Crystal record: Sb2Ni2Al2O9 (Pbam)

The starting structure is that of Bi2Fe2Al2O9 (Pbam), with Fe replaced by Ni, and Bi replaced by Sb.

Method
VASP relaxed the atoms and the lattice in PBE+U, with PBE PAW potentials (O, Al, Ni_pv, Sb), a 520 eV cutoff, Gaussian smearing of 0.05 eV, U = 6.2 eV on Ni d and 3×3×4 k-points along the computed cell's own vectors. r2SCAN was run once at that geometry, with no U, from the same starting spins. The spins are collinear and spin–orbit coupling is left out, so no moment has an orbital part. An atom's moment is the part within a sphere round it, so the atoms' moments needn't add up to the cell's. In a test, such moments on V to Ni lay typically 0.2 to 0.4 μB from measured ordered moments. In a test, a search of spin orders like the one below ended with antiparallel spins for three in four known antiferromagnets, and with parallel ones for seven in eight ferromagnets.

Computing times, on virtual CPUs of a shared server
Method | k-points | Work | Runs | Total CPU time
PBE+U (VASP) | 3×3×4 | 1 cell of 30 atoms, relaxed | 12 | 11 h
r2SCAN (VASP) | 3×3×4 | 1 cell of 30 atoms, fixed geometry | 1 | 86 min
A total includes any relaxation, mostly from another method's geometry, and further runs for band edges, spin states, other properties or references, whose cells and meshes can differ.

In a metal, r2SCAN tends to overstate moments. The PBE+U formation energy is against the pure elements, each relaxed by the same method but with no U on Ni. It includes the fitted corrections of Wang et al. (2021) that the Materials Project uses: −0.687 eV for each O and −2.541 eV for each Ni. In a test on known compounds, such values lay typically 0.05 eV per atom from measured enthalpies, and over 0.18 in one case of ten. It doesn't show whether the crystal is stable against other compounds.

Structure
The crystal is orthorhombic (Pbam). Its 30-atom cell in POSCAR format:
Sb2Ni2Al2O9
1.0
8.009 0 0
0 8.2873 0
0 0 5.9257
O Al Ni Sb
18 4 4 4
Direct
0.8791 0.2724 0.2457
0.1209 0.7276 0.2457
0.3791 0.2276 0.7543
0.6209 0.7724 0.7543
0.1209 0.7276 0.7543
0.8791 0.2724 0.7543
0.6209 0.7724 0.2457
0.3791 0.2276 0.2457
0.6611 0.0553 0
0.3389 0.9447 0
0.1611 0.4447 0
0.8389 0.5553 0
0.5 0.5 0.5
0 0 0.5
0.6448 0.0863 0.5
0.3552 0.9137 0.5
0.1448 0.4137 0.5
0.8552 0.5863 0.5
0.8544 0.1513 0.5
0.1456 0.8487 0.5
0.3544 0.3487 0.5
0.6456 0.6513 0.5
0 0.5 0.2605
0.5 0 0.7395
0 0.5 0.7395
0.5 0 0.2605
0.7138 0.298 0
0.2862 0.702 0
0.2138 0.202 0
0.7862 0.798 0

Spin moments in μB, in the same order of atoms:
PBE+U: 0.02 0.02 0.02 0.02 0.02 0.02 0.02 0.02 −0.02 −0.02 −0.02 −0.02 0.00 0.00 −0.08 −0.08 −0.08 −0.08 0.01 0.01 0.01 0.01 1.68 1.68 1.68 1.68 0.01 0.01 0.01 0.01
r2SCAN: 0.06 0.06 0.06 0.06 0.06 0.06 0.06 0.06 0.05 0.05 0.05 0.05 0.01 0.01 0.00 0.00 0.00 0.00 0.01 0.01 0.01 0.01 1.41 1.41 1.41 1.41 0.02 0.02 0.02 0.02

Results
Property | Method and value
Net spin moment of the 30-atom cell | PBE+U gives 6.55 μB, r2SCAN gives 6.65 μB
Formation energy | PBE+U gives −2.047 eV/atom
Volume | PBE+U gives 13.11 Å³ per atom

In PBE+U the state given has parallel spins, and no gap or one of under 0.1 eV. Its spins started with sizes of 1 μB on Ni. The crystal was first relaxed from a start with parallel spins, and two other patterns of signs were then tried at that geometry. The first state is the one given. The nearest other had antiparallel spins that cancel, and lay 1 meV per atom of Ni above it. So small a difference leaves the true order open. The relaxation kept the symmetry of the atoms and their starting spins. Any distortions of under 0.02 Å were then averaged out.